Relaxed structures: CdHgS2

In CdHgS2, every S atom was replaced by Se or Te. Each began in the structure of CdHgS2, and the atoms and the lattice relaxed within its symmetry.

CdHgSe2 (R3m), held on the lattice of CdHgS2, relaxed in PBEsol (VASP):
{"group": "R3m", "cell": {"a": 4.148, "c": 20.259}, "sites": [["Cd", "3a", 0, 0, 0.9993], ["Hg", "3a", 0, 0, 0.5003], ["Se", "3a", 0, 0, 0.1242], ["Se", "3a", 0, 0, 0.6262]]}
